Relaxed structures: TlPbBr3

In TlPbBr3, a fraction x of the Pb atoms was replaced by Sr. Every composition used one cell of 10 atoms with 2 of these sites, and the atoms and the lattice relaxed.

TlPbBr3 (R3c), relaxed in PBEsol (our DFT code):
{"group": "R3c", "cell": {"a": 7.986, "c": 20.313}, "sites": [["Br", "18b", 0.0218, 0.4028, 0.05], ["Pb", "6a", 0, 0, 0.2904], ["Tl", "6a", 0, 0, 0.4987]]}

TlPbBr3 (R3c), relaxed in LDA (VASP):
{"group": "R3c", "cell": {"a": 7.906, "c": 19.659}, "sites": [["Br", "18b", 0.0673, 0.3592, 0.2831], ["Pb", "6a", 0, 0, 0.2119], ["Tl", "6a", 0, 0, 0.4994]]}

TlPbBr3 (R3c), relaxed in BEEF-vdW (VASP):
{"group": "R3c", "cell": {"a": 8.312, "c": 20.702}, "sites": [["Br", "18b", 0.0164, 0.4059, 0.048], ["Pb", "6a", 0, 0, 0.2896], ["Tl", "6a", 0, 0, 0.0056]]}

TlPbBr3 (R3c), relaxed in r2SCAN+rVV10 (our DFT code):
{"group": "R3c", "cell": {"a": 8.148, "c": 19.452}, "sites": [["Br", "18b", 0.0256, 0.4058, 0.0485], ["Pb", "6a", 0, 0, 0.2864], ["Tl", "6a", 0, 0, 0.0072]]}

Tl2SrPbBr6 (R3), relaxed in PBEsol (our DFT code):
{"group": "R3", "cell": {"a": 8.005, "c": 20.295}, "sites": [["Br", "9b", 0.0656, 0.71, 0.7826], ["Br", "9b", 0.0675, 0.3569, 0.2828], ["Pb", "3a", 0, 0, 0.7107], ["Sr", "3a", 0, 0, 0.2114], ["Tl", "3a", 0, 0, 0.0016], ["Tl", "3a", 0, 0, 0.5015]]}

Tl2SrPbBr6 (R3), relaxed in LDA (VASP):
{"group": "R3", "cell": {"a": 7.927, "c": 19.578}, "sites": [["Br", "9b", 0.0638, 0.7038, 0.7825], ["Br", "9b", 0.0658, 0.3606, 0.2826], ["Pb", "3a", 0, 0, 0.7132], ["Sr", "3a", 0, 0, 0.2141], ["Tl", "3a", 0, 0, 0.4995], ["Tl", "3a", 0, 0, 0.9996]]}

Tl2SrPbBr6 (R3), relaxed in BEEF-vdW (VASP):
{"group": "R3", "cell": {"a": 8.311, "c": 20.808}, "sites": [["Br", "9b", 0.0162, 0.4045, 0.0484], ["Br", "9b", 0.0163, 0.6131, 0.5487], ["Pb", "3a", 0, 0, 0.2892], ["Sr", "3a", 0, 0, 0.7892], ["Tl", "3a", 0, 0, 0.0049], ["Tl", "3a", 0, 0, 0.5037]]}

Tl2SrPbBr6 (R3), relaxed in r2SCAN+rVV10 (our DFT code):
{"group": "R3", "cell": {"a": 8.137, "c": 19.685}, "sites": [["Br", "9b", 0.024, 0.4039, 0.0489], ["Br", "9b", 0.0241, 0.6228, 0.5498], ["Pb", "3a", 0, 0, 0.2863], ["Sr", "3a", 0, 0, 0.7858], ["Tl", "3a", 0, 0, 0.0055], ["Tl", "3a", 0, 0, 0.5048]]}

TlSrBr3 (R3c), relaxed in PBEsol (our DFT code):
{"group": "R3c", "cell": {"a": 8.009, "c": 20.353}, "sites": [["Br", "18b", 0.0659, 0.3559, 0.2825], ["Sr", "6a", 0, 0, 0.2112], ["Tl", "6a", 0, 0, 0.002]]}

TlSrBr3 (R3c), relaxed in LDA (VASP):
{"group": "R3c", "cell": {"a": 7.922, "c": 19.665}, "sites": [["Br", "18b", 0.0637, 0.3593, 0.2824], ["Sr", "6a", 0, 0, 0.2135], ["Tl", "6a", 0, 0, 0.0002]]}

TlSrBr3 (R3c), relaxed in BEEF-vdW (VASP):
{"group": "R3c", "cell": {"a": 8.302, "c": 20.919}, "sites": [["Br", "18b", 0.0706, 0.349, 0.2846], ["Sr", "6a", 0, 0, 0.2104], ["Tl", "6a", 0, 0, 0.4965]]}

TlSrBr3 (R3c), relaxed in r2SCAN+rVV10 (our DFT code):
{"group": "R3c", "cell": {"a": 8.119, "c": 19.925}, "sites": [["Br", "18b", 0.068, 0.3555, 0.2838], ["Sr", "6a", 0, 0, 0.2132], ["Tl", "6a", 0, 0, 0.4964]]}
